Relaxed structures: Na5F3Cl2

In Na5F3Cl2 at 3 GPa, every Na atom was replaced by K or Ag. Each began in the structure of Na5F3Cl2, and the atoms and the lattice relaxed at 3 GPa within its symmetry.

Ag5F3Cl2 (R-3m), at 3 GPa, relaxed in r2SCAN (VASP):
{"group": "R-3m", "cell": {"a": 3.968, "c": 34.53}, "sites": [["Ag", "3a", 0, 0, 0], ["Ag", "6c", 0, 0, 0.1943], ["Ag", "6c", 0, 0, 0.3885], ["Cl", "6c", 0, 0, 0.097], ["F", "3b", 0, 0, 0.5], ["F", "6c", 0, 0, 0.3068]]}

Ag5F3Cl2 (R-3m), at 3 GPa, relaxed in PBEsol (VASP):
{"group": "R-3m", "cell": {"a": 3.992, "c": 32.531}, "sites": [["Ag", "3a", 0, 0, 0], ["Ag", "6c", 0, 0, 0.1946], ["Ag", "6c", 0, 0, 0.3895], ["Cl", "6c", 0, 0, 0.0973], ["F", "3b", 0, 0, 0.5], ["F", "6c", 0, 0, 0.3061]]}
